Relaxed structures: Mg2MnAu9

One point defect at a time was put into Mg2MnAu9: Au vacancy (site 1 of 4); N interstitial. The perfect cell has 24 atoms. Its lattice was held, and the atoms relaxed.

A neutral Au vacancy (site 1 of 4) in Mg2MnAu9 (P4/mmm), 24-atom cell, spin-polarized, relaxed in r2SCAN:
{"group": "I4/mmm", "cell": {"a": 5.788, "c": 24.675}, "sites": [["Au", "2b", 0, 0, 0.5], ["Au", "4e", 0, 0, 0.1646], ["Au", "4e", 0, 0, 0.3333], ["Au", "8f", 0.25, 0.25, 0.25], ["Au", "16m", 0.2467, 0.2467, 0.0801], ["Mg", "8g", 0, 0.5, 0.1647], ["Mn", "4c", 0, 0.5, 0]]}

A neutral Au vacancy (site 1 of 4) in Mg2MnAu9 (P4/mmm), 24-atom cell, spin-polarized, relaxed in PBEsol:
{"group": "I4/mmm", "cell": {"a": 5.744, "c": 24.389}, "sites": [["Au", "2b", 0, 0, 0.5], ["Au", "4e", 0, 0, 0.1643], ["Au", "4e", 0, 0, 0.3342], ["Au", "8f", 0.25, 0.25, 0.25], ["Au", "16m", 0.2462, 0.2462, 0.079], ["Mg", "8g", 0, 0.5, 0.1643], ["Mn", "4c", 0, 0.5, 0]]}

A neutral N interstitial in Mg2MnAu9 (P4/mmm), 24-atom cell, spin-polarized, relaxed in r2SCAN:
25
Lattice="-4.0929 4.0929 0 -4.0929 -4.0929 0 4.0929 0 12.3376" pbc="T T T"
Au -4.093 2.046 1.95
Au -4.093 -2.046 1.967
Au -6.139 0 1.953
Au -2.046 0 1.953
Au -2.02 -2.046 3.971
Mg -4.093 0.011 4.001
Mg 0 -0.011 4.001
Au -2.073 2.046 3.971
Au -4.093 -2.046 5.859
Au -4.093 2.046 5.994
Au -6.139 0 6.065
Au -2.046 0 6.065
Au -1.811 -2.046 8.149
Mg -4.093 -0.024 8.149
Mg 0 0.024 8.149
Au -2.282 2.046 8.149
N 0 2.046 8.158
Au -2.046 0 10.239
Au 2.046 0 10.239
Au 0 -2.046 10.304
Au 0 2.046 10.439
Au -2.015 -2.046 12.305
Au 2.015 -2.046 12.305
Mn -4.093 0.006 12.28
Mn 0 -0.006 12.28

A neutral N interstitial in Mg2MnAu9 (P4/mmm), 24-atom cell, spin-polarized, relaxed in PBEsol:
25
Lattice="-4.0613 4.0613 0 -4.0613 -4.0613 0 4.0613 0 12.1943" pbc="T T T"
Au -4.061 -2.031 1.931
Au -6.092 0 1.912
Au -2.031 0 1.912
Au -4.061 2.031 1.904
Au -2.006 -2.031 3.917
Mg -4.061 0.009 3.944
Mg 0 -0.009 3.944
Au -2.055 2.031 3.917
Au -4.061 -2.031 5.81
Au -4.061 2.031 5.929
Au -6.092 0 5.994
Au -2.031 0 5.994
Au -1.818 -2.031 8.062
Mg -4.061 -0.004 8.065
Mg 0 0.004 8.065
Au -2.243 2.031 8.062
N 0 2.031 8.071
Au -2.031 0 10.14
Au 2.031 0 10.14
Au 0 -2.031 10.192
Au 0 2.031 10.315
Mn -4.061 0.004 12.137
Mn 0 -0.004 12.137
Au -1.998 -2.031 12.159
Au 1.998 -2.031 12.159
